Computed properties of InGaAlSb2As (Cc)

This crystal was built from InGaAlP3 (Cc; itself made from InP by substitution) by replacing P by As, then replacing 66.7% of the As by Sb in an ordered pattern.

How was it computed?
We optimised the atoms and lattice with plane-wave HSE06 in our DFT code, keeping the symmetry. We then ran G0W0@HSE06 (VASP) on the result.

Computing times, on virtual CPUs of a shared Intel Xeon server
Method | k-points | One run
HSE06 (our DFT code) | 2×2×2 | 2.6 min on 1 CPU
r2SCAN (our DFT code) | 4×4×4 | 2.7 min on 2 CPUs
r2SCAN+D3(BJ)-ATM (our DFT code) | 4×4×4 | 2.3 min on 1 CPU
TASK (GPAW) | 4×4×4 | not given
SCAN0 (VASP) | 2×2×2 | not given
G0W0@HSE06 (VASP) | 2×2×2 | not given
evGW@r2SCAN (VASP) | 2×2×2 | not given
One run is the wall time to compute the 12-atom cell from scratch, at fixed geometry with those k-points, plus any analysis of its bands, orbitals and charges, which differs between methods. Semilocal runs correct the energies, forces and stresses of HSE06 (our DFT code) for a coarse k-mesh, and a single run's time leaves them out.

The G0W0@HSE06 gap is rough, as its basis and k-mesh aren't fully converged. Spin-orbit coupling is left out of the properties listed below, though the crystal holds Sb. The HSE06 k-mesh is coarse, which can put its gap about 0.05 eV off.

Where are the atoms?
The crystal is monoclinic (Cc). Its primitive cell in POSCAR format:
InGaAlSb2As
1.0
3.7545 -6.4939 0.0116
3.7545 6.4939 0.0116
-2.4812 0 7.0355
Al Sb As Ga In
2 4 2 2 2
Direct
0.6857 0.8343 0.5135
0.8343 0.6857 0.0135
0.6431 0.1203 0.3706
0.1203 0.6431 0.8706
0.2922 0.4788 0.3869
0.4788 0.2922 0.8869
0.781 0.9383 0.869
0.9383 0.781 0.369
0.5176 0.991 0.9936
0.991 0.5176 0.4936
0.1485 0.3191 0.9914
0.3191 0.1485 0.4914

What does the calculation predict?
Property | HSE06 | G0W0@HSE06
Band gap (eV) | 1.10 | 1.33
Formation energy (eV/atom) | −0.315 | n/a
Volume per atom (Å³) | 28.62 | n/a

In HSE06 the gap is direct. evGW@r2SCAN tends to overestimate gaps. The self-consistent evGW@r2SCAN in the program VASP gives a band gap of 1.29 eV. LDA in the program GPAW disagrees on the band gap, giving 0.16 eV. PBEsol in our DFT code disagrees on the band gap, giving 0.33 eV.

What is known of its stability?
At 0 K, HSE06 finds no imaginary vibration at the zone centre. Its HSE06 energy of mixing from InGaAlAs3 and InGaAlSb3 in the Cc structure is +10 meV/atom.